Relaxed structures: InGa3P3As

In InGa3P3As, a fraction x of the Ga atoms was replaced by Al. Every composition used one cell of 8 atoms with 3 of these sites, and the atoms and the lattice relaxed.

InGa3P3As (Amm2), relaxed in PBEsol+D3 (GPAW):
{"group": "Amm2", "cell": {"a": 3.958, "b": 7.923, "c": 11.205}, "sites": [["As", "2a", 0, 0, 0.3748], ["Ga", "2b", 0.5, 0, 0.5044], ["Ga", "4d", 0, 0.2456, 0.7479], ["In", "2b", 0.5, 0, 0.0003], ["P", "2a", 0, 0, 0.8659], ["P", "4e", 0.5, 0.2416, 0.6294]]}

InGa3P3As (Amm2), relaxed in AM05 (SIESTA):
{"group": "Amm2", "cell": {"a": 3.988, "b": 7.987, "c": 11.302}, "sites": [["As", "2a", 0, 0, 0.3748], ["Ga", "2b", 0.5, 0, 0.5048], ["Ga", "4d", 0, 0.2449, 0.7478], ["In", "2b", 0.5, 0, 0.0003], ["P", "2a", 0, 0, 0.8648], ["P", "4e", 0.5, 0.2404, 0.6299]]}

InAlGa2P3As (Pm), relaxed in HSE06 (our DFT code):
{"group": "Pm", "cell": {"a": 6.891, "b": 3.978, "c": 6.903, "beta": 109.42}, "sites": [["Al", "1a", 0.5026, 0, 0.0078], ["As", "1a", 0.3752, 0, 0.6261], ["Ga", "1a", 0.9932, 0, 0.4969], ["Ga", "1b", 0.5042, 0.5, 0.495], ["In", "1b", 0.0002, 0.5, 0.9994], ["P", "1a", 0.8643, 0, 0.135], ["P", "1b", 0.39, 0.5, 0.1293], ["P", "1b", 0.8703, 0.5, 0.6104]]}

InAlGa2P3As (Pm), relaxed in PBEsol (our DFT code):
{"group": "Pm", "cell": {"a": 6.863, "b": 3.966, "c": 6.878, "beta": 109.37}, "sites": [["Al", "1a", 0.5023, 0, 0.0076], ["As", "1a", 0.3752, 0, 0.6257], ["Ga", "1a", 0.9933, 0, 0.4971], ["Ga", "1b", 0.5042, 0.5, 0.495], ["In", "1b", 0.0001, 0.5, 0.9991], ["P", "1a", 0.8647, 0, 0.1357], ["P", "1b", 0.39, 0.5, 0.1299], ["P", "1b", 0.8702, 0.5, 0.6099]]}

InAlGa2P3As (Pm), relaxed in PBEsol+D3 (GPAW):
{"group": "Pm", "cell": {"a": 6.847, "b": 3.958, "c": 6.862, "beta": 109.36}, "sites": [["Al", "1a", 0.5022, 0, 0.0077], ["As", "1a", 0.3755, 0, 0.6268], ["Ga", "1a", 0.994, 0, 0.4974], ["Ga", "1b", 0.5036, 0.5, 0.4951], ["In", "1b", 0.0002, 0.5, 0.9992], ["P", "1a", 0.8645, 0, 0.1338], ["P", "1b", 0.389, 0.5, 0.1282], ["P", "1b", 0.8709, 0.5, 0.6118]]}

InAlGa2P3As (Pm), relaxed in AM05 (SIESTA):
{"group": "Pm", "cell": {"a": 6.911, "b": 3.992, "c": 6.924, "beta": 109.4}, "sites": [["Al", "1a", 0.5024, 0, 0.0078], ["As", "1a", 0.3753, 0, 0.6263], ["Ga", "1a", 0.9931, 0, 0.4969], ["Ga", "1b", 0.5042, 0.5, 0.4949], ["In", "1b", 0.0003, 0.5, 0.9994], ["P", "1a", 0.8643, 0, 0.1351], ["P", "1b", 0.3901, 0.5, 0.1294], ["P", "1b", 0.8702, 0.5, 0.6103]]}

InAl2GaP3As (Amm2), relaxed in HSE06 (our DFT code):
{"group": "Amm2", "cell": {"a": 3.981, "b": 7.976, "c": 11.244}, "sites": [["Al", "4d", 0, 0.2448, 0.7478], ["As", "2a", 0, 0, 0.3742], ["Ga", "2b", 0.5, 0, 0.5044], ["In", "2b", 0.5, 0, 0.0006], ["P", "2a", 0, 0, 0.8644], ["P", "4e", 0.5, 0.2402, 0.6305]]}

InAl2GaP3As (Amm2), relaxed in PBEsol (our DFT code):
{"group": "Amm2", "cell": {"a": 3.973, "b": 7.957, "c": 11.202}, "sites": [["Al", "4d", 0, 0.2451, 0.7477], ["As", "2a", 0, 0, 0.3745], ["Ga", "2b", 0.5, 0, 0.5043], ["In", "2b", 0.5, 0, 0.0008], ["P", "2a", 0, 0, 0.8645], ["P", "4e", 0.5, 0.2398, 0.6302]]}

InAl2GaP3As (Amm2), relaxed in r2SCAN (our DFT code):
{"group": "Amm2", "cell": {"a": 3.98, "b": 7.975, "c": 11.239}, "sites": [["Al", "4d", 0, 0.2449, 0.7478], ["As", "2a", 0, 0, 0.3743], ["Ga", "2b", 0.5, 0, 0.5043], ["In", "2b", 0.5, 0, 0.0007], ["P", "2a", 0, 0, 0.8642], ["P", "4e", 0.5, 0.2397, 0.6304]]}

InAl2GaP3As (Amm2), relaxed in PBEsol+D3 (GPAW):
{"group": "Amm2", "cell": {"a": 3.959, "b": 7.931, "c": 11.158}, "sites": [["Al", "4d", 0, 0.245, 0.7477], ["As", "2a", 0, 0, 0.3737], ["Ga", "2b", 0.5, 0, 0.504], ["In", "2b", 0.5, 0, 0.0007], ["P", "2a", 0, 0, 0.8649], ["P", "4e", 0.5, 0.2411, 0.6306]]}

InAl2GaP3As (Amm2), relaxed in AM05 (SIESTA):
{"group": "Amm2", "cell": {"a": 3.996, "b": 8.004, "c": 11.277}, "sites": [["Al", "4d", 0, 0.2449, 0.7477], ["As", "2a", 0, 0, 0.3741], ["Ga", "2b", 0.5, 0, 0.5044], ["In", "2b", 0.5, 0, 0.0007], ["P", "2a", 0, 0, 0.8645], ["P", "4e", 0.5, 0.24, 0.6305]]}

InAl3P3As (Amm2), relaxed in HSE06 (our DFT code):
{"group": "Amm2", "cell": {"a": 3.981, "b": 7.965, "c": 11.259}, "sites": [["Al", "2b", 0.5, 0, 0.5044], ["Al", "4d", 0, 0.2455, 0.7478], ["As", "2a", 0, 0, 0.3747], ["In", "2b", 0.5, 0, 0.0003], ["P", "2a", 0, 0, 0.8642], ["P", "4e", 0.5, 0.2398, 0.6303]]}

InAl3P3As (Amm2), relaxed in PBEsol (our DFT code):
{"group": "Amm2", "cell": {"a": 3.975, "b": 7.95, "c": 11.23}, "sites": [["Al", "2b", 0.5, 0, 0.5043], ["Al", "4d", 0, 0.2459, 0.7478], ["As", "2a", 0, 0, 0.3748], ["In", "2b", 0.5, 0, 0.0004], ["P", "2a", 0, 0, 0.8643], ["P", "4e", 0.5, 0.2399, 0.6304]]}

InAl3P3As (Amm2), relaxed in r2SCAN (our DFT code):
{"group": "Amm2", "cell": {"a": 3.981, "b": 7.967, "c": 11.263}, "sites": [["Al", "2b", 0.5, 0, 0.5042], ["Al", "4d", 0, 0.2457, 0.7479], ["As", "2a", 0, 0, 0.3747], ["In", "2b", 0.5, 0, 0.0004], ["P", "2a", 0, 0, 0.864], ["P", "4e", 0.5, 0.2396, 0.6304]]}

InAl3P3As (Amm2), relaxed in PBEsol+D3 (GPAW):
{"group": "Amm2", "cell": {"a": 3.958, "b": 7.914, "c": 11.176}, "sites": [["Al", "2b", 0.5, 0, 0.5043], ["Al", "4d", 0, 0.2459, 0.7477], ["As", "2a", 0, 0, 0.3747], ["In", "2b", 0.5, 0, 0.0004], ["P", "2a", 0, 0, 0.8647], ["P", "4e", 0.5, 0.2403, 0.6302]]}

InAl3P3As (Amm2), relaxed in AM05 (SIESTA):
{"group": "Amm2", "cell": {"a": 3.996, "b": 7.995, "c": 11.297}, "sites": [["Al", "2b", 0.5, 0, 0.5044], ["Al", "4d", 0, 0.2457, 0.7477], ["As", "2a", 0, 0, 0.3747], ["In", "2b", 0.5, 0, 0.0004], ["P", "2a", 0, 0, 0.8642], ["P", "4e", 0.5, 0.2398, 0.6304]]}
